Computed properties of Ba3SrMg2S6 (Cm)

This crystal was derived from Ba2CaS3 (P-3m1) by replacing 25% of the Ba by Sr in an ordered pattern, then replacing Ca by Mg.

Method
r2SCAN: meta-GGA DFT (our DFT code), gave the structure
HSE06: hybrid DFT (our DFT code), at the r2SCAN geometry
PBEsol: plane-wave DFT (our DFT code), relaxed for itself

Computing times, on virtual CPUs of a shared AMD EPYC server
Method | k-points | One run
r2SCAN (our DFT code) | 6×4×6 | 2.9 min on 1 CPU
PBEsol (our DFT code) | 6×4×6 | 2 min on 1 CPU
HLE17 (VASP) | 6×4×6 | not given
r2SCAN+D4+SOC (our DFT code) | 6×4×6 | 3.1 min on 2 CPUs
HISS (our DFT code) | 4×2×4 | 84 s on 2 CPUs
HSE06 (our DFT code) | 4×2×4 | 74 s on 2 CPUs
One run is the wall time to compute the 12-atom cell from scratch, at fixed geometry with those k-points, plus any analysis of its bands, orbitals and charges, which differs between methods.

The formation energy's elemental references include the S8 molecule.

Structure
data_Ba3SrMg2S6
_symmetry_space_group_name_H-M 'Cm'
_symmetry_Int_Tables_number 8
_cell_length_a 21.774
_cell_length_b 4.085
_cell_length_c 7.827
_cell_angle_alpha 90
_cell_angle_beta 108.67
_cell_angle_gamma 90
loop_
_atom_site_label
_atom_site_fract_x
_atom_site_fract_y
_atom_site_fract_z
S1 0.2477 0 0.2409
S2 0.7458 0 0.7562
S3 0.4324 0 0.0353
S4 0.9333 0 0.5859
S5 0.5708 0 0.9127
S6 0.0721 0 0.4755
Mg1 0.9881 0 0.9278
Mg2 0.5149 0 0.5724
Sr1 0.1642 0 0.8499
Ba1 0.65 0 0.3328
Ba2 0.8477 0 0.1626
Ba3 0.3329 0 0.6481

Properties
Property | r2SCAN | HSE06 | PBEsol
Band gap (eV) | 2.60 | 3.15 | 2.06
Formation energy (eV/atom) | −2.090 | n/a | −1.849
Volume per atom (Å³) | 27.48 | n/a | 26.38
Mean static permittivity | 12.8 | n/a | 13.8
Bulk modulus (GPa) | n/a | n/a | 41
Harmonic-mean electron mass (m_e) | 0.467 | n/a | 0.434

In r2SCAN the gap is indirect; the valence edge is mainly S p; the conduction edge is mainly Ba d.

Stability
At 0 K, r2SCAN finds no imaginary vibration at the zone centre.